Computed properties of ZrPbO4 (I-4m2)

This crystal was derived from ZrSnO4 (I-4m2) by replacing Sn by Pb.

We optimised the atoms and lattice with plane-wave r2SCAN in VASP, keeping the symmetry. We then ran the hybrid HSE06 (VASP) on the result.

Computing times, on virtual CPUs of a shared Intel Xeon server
Method | k-points | One run
r2SCAN (VASP) | 6×6×6 | not given
rSCAN (GPAW) | 6×6×6 | 6.2 min on 2 CPUs
SCAN0 (VASP) | 4×4×4 | not given
HSE06 (VASP) | 4×4×4 | not given
RPA@r2SCAN (VASP) | n/a | not given
HSE06+BSE (VASP) | 8×8×8 | not given
One run is the wall time to compute the 6-atom cell from scratch, at fixed geometry with those k-points, plus any analysis of its bands, orbitals and charges, which differs between methods. The time of a method with +BSE in its name includes its semilocal bands and screening, but not the run whose gap it borrows. The RPA's time for a cell covers about twenty starts of its program, on the primitive cell and several k-meshes, which count as one run.

Spin-orbit coupling is left out of the gap, though the crystal holds Pb. A mobility here is the drift mobility that phonons alone allow, with no impurities, defects or alloy disorder; a Hall mobility can be 0.6 to 2 times that. It is from the Boltzmann equation at the r2SCAN geometry, with bands fitted to a separate HSE06 run and spin–orbit coupling added. The phonons and couplings are PBEsol's, as the program for them takes no meta-GGA. The phonons are adjusted to match the speeds of sound and zone-centre vibrations of r2SCAN (VASP), and PBEsol's permittivity is lowered by a rule tuned to measured ones. In tests with r2SCAN the mobility was 0.7 to 1.2 times the highest measured one for the purest crystals (Si, Ge, GaAs and InP). Across 33 crystals this ratio was typically 1.3, as it was with PBEsol, and between 0.8 and 5 in four cases out of five. A change of under about 10% can be numerical.

data_ZrPbO4
_symmetry_space_group_name_H-M 'I-4m2'
_symmetry_Int_Tables_number 119
_cell_length_a 4.03
_cell_length_b 4.03
_cell_length_c 11.306
_cell_angle_alpha 90
_cell_angle_beta 90
_cell_angle_gamma 90
loop_
_atom_site_label
_atom_site_fract_x
_atom_site_fract_y
_atom_site_fract_z
O1 0 0 0.1915
O2 0 0.5 0.049
Zr1 0 0 0
Pb1 0 0.5 0.25

Property | Method and value
Band gap (eV) | r2SCAN gives 1.96, HSE06 gives 2.76
Formation energy (eV/atom) | r2SCAN gives −2.316
Volume per atom (Å³) | r2SCAN gives 15.31
Electron mobility at 300 K (mean over directions), in cm²/(V s) | r2SCAN gives 83.2

In r2SCAN the gap is indirect; the valence edge is mainly O p; the conduction edge is mainly O p and Pb s. SCAN0 typically makes a semiconductor's gap 0.7 eV too wide. The hybrid SCAN0 in the program VASP disagrees on the band gap, giving 3.60 eV. Excitons were added by the Bethe-Salpeter equation (HSE06+BSE, in VASP), on r2SCAN bands moved rigidly to the gap of HSE06. In tests, such excitons' binding energies lay 10 to 90% above those of published calculations. The ions are held still. In a polar crystal their screening weakens the real binding, at times severalfold if it is well under 1 eV. The equation's k-mesh and limited bands can put its refractive index 5% off, or 10% near the absorption edge. HSE06's gap is often 1 to 3 eV too narrow in a wide-gap crystal, and about 1 eV in a thin film, which puts the excitons too low by as much, and an index up to 15% too high. In HSE06+BSE, the lowest direct exciton's binding energy is 0.40 eV and the mean refractive index at 589 nm is 2.44. The binding energy counts from the smallest direct gap, and that exciton is dark or weak.

At 0 K, r2SCAN finds no imaginary vibration at the zone centre. The RPA's numerical error is about 5 meV per atom in a crystal with a clear gap and 15 in one without, or at times three times that, so it doesn't resolve smaller differences. In RPA@r2SCAN (VASP), at the r2SCAN geometry, this crystal's formation energy from the elements is −2.213 eV/atom.